Relaxed structures: GaBNAs

In GaBNAs, every Ga atom was replaced by Al or In. Each began in the structure of GaBNAs, and the atoms and the lattice relaxed within its symmetry.

GaBNAs (P3m1), unstable to distortion according to a learned potential, relaxed in rev-vdW-DF2 (Quantum ESPRESSO):
{"group": "P3m1", "cell": {"a": 2.647, "c": 9.358}, "sites": [["As", "1a", 0, 0, 0.4958], ["B", "1b", "1/3", "2/3", 0.119], ["Ga", "1c", "2/3", "1/3", 0.7665], ["N", "1a", 0, 0, 0.1186]]}

GaBNAs (P3m1), unstable to distortion according to a learned potential, relaxed in LDA (GPAW):
{"group": "P3m1", "cell": {"a": 2.614, "c": 9.185}, "sites": [["As", "1a", 0, 0, 0.499], ["B", "1b", "1/3", "2/3", 0.1165], ["Ga", "1c", "2/3", "1/3", 0.768], ["N", "1a", 0, 0, 0.1165]]}

AlBNAs (P3m1), unstable to distortion according to a learned potential, relaxed in r2SCAN+rVV10 (VASP) (doubtful: two programs disagree under rev-vdW-DF2):
{"group": "P3m1", "cell": {"a": 2.63, "c": 9.346}, "sites": [["Al", "1c", "2/3", "1/3", 0.755], ["As", "1a", 0, 0, 0.5047], ["B", "1b", "1/3", "2/3", 0.1202], ["N", "1a", 0, 0, 0.1201]]}

AlBNAs (P3m1), unstable to distortion according to a learned potential, relaxed in LDA (CP2K):
{"group": "P3m1", "cell": {"a": 2.614, "c": 9.12}, "sites": [["Al", "1c", "2/3", "1/3", 0.7611], ["As", "1a", 0, 0, 0.5049], ["B", "1b", "1/3", "2/3", 0.1169], ["N", "1a", 0, 0, 0.1172]]}

InBNAs (P3m1), unstable to distortion according to a learned potential, relaxed in r2SCAN+rVV10 (VASP) (doubtful: two programs disagree under rev-vdW-DF2):
{"group": "P3m1", "cell": {"a": 2.697, "c": 10.24}, "sites": [["As", "1a", 0, 0, 0.4809], ["B", "1b", "1/3", "2/3", 0.1257], ["In", "1c", "2/3", "1/3", 0.7688], ["N", "1a", 0, 0, 0.1247]]}

InBNAs (P3m1), unstable to distortion according to a learned potential, relaxed in rev-vdW-DF2 (Quantum ESPRESSO) (doubtful: two programs disagree under rev-vdW-DF2):
{"group": "P3m1", "cell": {"a": 2.714, "c": 10.2}, "sites": [["As", "1a", 0, 0, 0.4795], ["B", "1b", "1/3", "2/3", 0.1257], ["In", "1c", "2/3", "1/3", 0.77], ["N", "1a", 0, 0, 0.1249]]}

InBNAs (P3m1), unstable to distortion according to a learned potential, relaxed in LDA (GPAW):
{"group": "P3m1", "cell": {"a": 2.668, "c": 10.178}, "sites": [["As", "1a", 0, 0, 0.4793], ["B", "1b", "1/3", "2/3", 0.1262], ["In", "1c", "2/3", "1/3", 0.7691], ["N", "1a", 0, 0, 0.1255]]}

InBNAs (P3m1), held on the lattice of GaBNAs, relaxed in r2SCAN+rVV10 (VASP):
{"group": "P3m1", "cell": {"a": 2.629, "c": 9.397}, "sites": [["As", "1a", 0, 0, 0.4734], ["B", "1b", "1/3", "2/3", 0.1251], ["In", "1c", "2/3", "1/3", 0.7778], ["N", "1a", 0, 0, 0.1237]]}

InBNAs (P3m1), held on the lattice of GaBNAs, relaxed in rev-vdW-DF2 (Quantum ESPRESSO):
{"group": "P3m1", "cell": {"a": 2.648, "c": 9.359}, "sites": [["As", "1a", 0, 0, 0.4721], ["B", "1b", "1/3", "2/3", 0.1248], ["In", "1c", "2/3", "1/3", 0.7793], ["N", "1a", 0, 0, 0.1238]]}

InBNAs (P3m1), held on the lattice of GaBNAs, relaxed in LDA (CP2K):
{"group": "P3m1", "cell": {"a": 2.614, "c": 9.263}, "sites": [["As", "1a", 0, 0, 0.4724], ["B", "1b", "1/3", "2/3", 0.1253], ["In", "1c", "2/3", "1/3", 0.7779], ["N", "1a", 0, 0, 0.1244]]}
